Tetragonal Cs2CaV2O7 from first principles

The starting structure is that of K2SrTa2O7 (I4/mmm), with Ta replaced by V, K replaced by Cs, and Sr replaced by Ca.

VASP relaxed the atoms and the lattice in PBE+U, with PBE PAW potentials (O, Ca_pv, V_pv, Cs_sv), a 520 eV cutoff, Gaussian smearing of 0.05 eV, U = 3.25 eV on V d and 6×6×6 k-points along the computed cell's own vectors. r2SCAN was run once at that geometry, with no U, from the same starting spins. The spins are collinear and spin–orbit coupling is left out, so no moment has an orbital part. An atom's moment is the part within a sphere round it, so the atoms' moments needn't add up to the cell's.

Computing times, on virtual CPUs of a shared Intel Xeon server
Method | k-points | Work | Runs | Total CPU time
PBE+U (VASP) | 6×6×6 | 1 cell of 12 atoms, relaxed | 9 | 4.1 h
r2SCAN (VASP) | 6×6×6 | 1 cell of 12 atoms, fixed geometry | 1 | 30 min
A total includes any relaxation, mostly from another method's geometry, and further runs for band edges, spin states, other properties or references, whose cells and meshes can differ.

A machine-learned potential finds that the relaxed structure, once disturbed, distorts and gains about 96 meV per atom or more. The PBE+U formation energy is against the pure elements, each relaxed by the same method but with no U on V. It includes the fitted corrections of Wang et al. (2021) that the Materials Project uses: −0.687 eV for each O and −1.700 eV for each V. In a test on known compounds, such values lay typically 0.05 eV per atom from measured enthalpies, and over 0.18 in one case of ten. It doesn't show whether the crystal is stable against other compounds.

Property | Method and value
Net spin moment of the 12-atom cell | PBE+U gives 0.00 μB, r2SCAN gives 0.00 μB
Formation energy | PBE+U gives −2.417 eV/atom
Volume | PBE+U gives 15.48 Å³ per atom

In PBE+U the state given has no atom with a moment of 0.1 μB or more, and a gap at the computed k-points. Its spins started with sizes of 3 μB on V. The crystal was first relaxed from a start with parallel spins, and two other patterns of signs were then tried at that geometry. Both ended with much the same moments as the first. An order that wasn't tried may lie lower. The relaxation kept the symmetry of the atoms and their starting spins. Any distortions of under 0.02 Å were then averaged out.

The crystal is tetragonal, I4/mmm (No. 139), with a = 3.887 Å, c = 24.600 Å. These and the sites are of the conventional cell, and the computed one has 12 atoms.

Element | Site | Position | Spin moment in PBE+U (μB) | Spin moment in r2SCAN (μB)
O | 2b | 0, 0, 1/2 | 0.00 | 0.00
O | 4e | 0, 0, 0.3499 | 0.00 | 0.00
O | 8g | 0, 1/2, 0.0724 | 0.00 | 0.00
Ca | 2a | 0, 0, 0 | 0.00 | 0.00
V | 4e | 0, 0, 0.4211 | 0.00 | 0.00
Cs | 4e | 0, 0, 0.1792 | 0.00 | 0.00